Relaxed structures: AlTaO4

Films of AlTaO4 with (001) faces were cut to different thicknesses. Each has the bulk's composition, and bare surfaces. Indices refer to the conventional cell of the ordered crystal (P2/c). The in-plane lattice was held at the bulk's, and all atoms relaxed.

The (001) surface of AlTaO4 (P2/c), 4.9 Å film, relaxed in PBEsol (VASP):
12
Lattice="4.5297 0 0 0 5.4562 0 0 0 17.1786" pbc="T T F"
O 3.208 0.322 6.566
O 3.447 3.156 6.674
Ta 2.447 1.752 7.404
Al 4.2 4.581 7.507
O 0.791 0.719 7.968
O 1.163 3.534 8.028
O 3.126 1.922 9.15
O 3.498 4.737 9.211
Al 0.09 0.875 9.672
Ta 1.842 3.704 9.775
O 0.842 2.3 10.505
O 1.081 5.134 10.613

The (001) surface of AlTaO4 (P2/c), 7.3 Å film, relaxed in PBEsol (VASP):
18
Lattice="4.5297 0 0 0 5.4562 0 0 0 19.6218" pbc="T T F"
O 3.261 0.439 6.547
O 3.438 3.243 6.661
Ta 2.397 1.836 7.363
Al 4.297 4.655 7.444
O 0.836 0.69 8.064
O 1.148 3.461 8.104
O 3.39 4.872 9.039
O 3.192 2.046 9.073
Al 4.379 0.829 9.811
Ta 2.115 3.726 9.811
O 1.037 2.046 10.549
O 0.839 4.872 10.582
O 3.081 3.461 11.518
O 3.393 0.69 11.557
Al 4.461 4.655 12.178
Ta 1.832 1.836 12.259
O 0.791 3.243 12.961
O 0.968 0.439 13.074

The (001) surface of AlTaO4 (P2/c), 9.8 Å film, relaxed in PBEsol (VASP):
24
Lattice="4.5297 0 0 0 5.4562 0 0 0 22.065" pbc="T T F"
O 3.282 0.393 6.548
O 3.424 3.196 6.638
Ta 2.418 1.788 7.369
Al 4.268 4.592 7.455
O 0.858 0.612 8.093
O 1.13 3.398 8.086
O 3.211 2.002 9.057
O 3.387 4.798 9.052
Al 4.457 0.8 9.763
Ta 2.016 3.701 9.803
O 1.055 2.069 10.592
O 0.826 4.854 10.678
O 3.343 0.603 11.387
O 3.114 3.387 11.473
Ta 2.153 1.755 12.262
Al 4.241 4.656 12.302
O 0.782 0.658 13.013
O 0.958 3.454 13.008
O 3.039 2.058 13.979
O 3.311 4.844 13.972
Al 4.431 0.864 14.61
Ta 1.751 3.668 14.696
O 0.745 2.26 15.427
O 0.887 5.063 15.516
